Relaxed structures: SiO2

The amount of F in SiO2 was varied, by putting it in place of one O atom in cells of 24 and 12 atoms. In each cell the atoms and the lattice relaxed.

F substituting for O in SiO2 (P41212), 6.25% F, relaxed in LDA (GPAW):
24
Lattice="-4.8495 4.8857 0.1114 -4.9903 -5.0264 0.1985 4.699 0.0083 7.0728" pbc="T T T"
Si -3.401 1.315 0.155
O -3.342 2.897 0.512
O -3.852 -1.963 0.669
O -8.144 0.421 1.408
O -3.964 0.521 1.455
Si -3.68 3.987 1.648
F -0.423 -0.818 1.673
Si -4.085 -1.017 1.962
O -5.582 -1.26 2.538
O -3.04 -1.317 3.149
O -3.069 3.586 3.092
Si -1.533 3.358 3.592
Si -1.676 -1.655 3.979
O -1.316 1.803 4.003
O -1.939 -3.121 4.664
O -1.233 4.238 4.914
O -1.569 -0.551 5.197
Si -1.165 1.005 5.413
Si -1.323 -4.214 5.69
O 0.367 1.103 5.923
O -4.627 0.993 6.154
O -2.117 1.662 6.55
O 2.793 0.809 6.861
Si -3.558 1.497 7.261

F substituting for O in SiO2 (P41212), 12.5% F, relaxed in LDA (GPAW):
12
Lattice="4.7019 0.0077 -0.425 0.0053 4.9632 -0.0665 -0.5746 -0.1055 7.4634" pbc="T T T"
Si 1.642 1.518 -0.113
O 1.362 3.055 0.302
F 3.984 4.067 1.04
O 1.363 0.594 1.191
Si 0.88 4.056 1.47
O 1.36 3.6 2.952
Si 2.818 3.298 3.68
O 2.74 1.747 4.2
O 2.918 4.24 5.022
Si 3.26 0.826 5.432
O 0.157 0.985 6.073
O 2.6 1.259 6.852
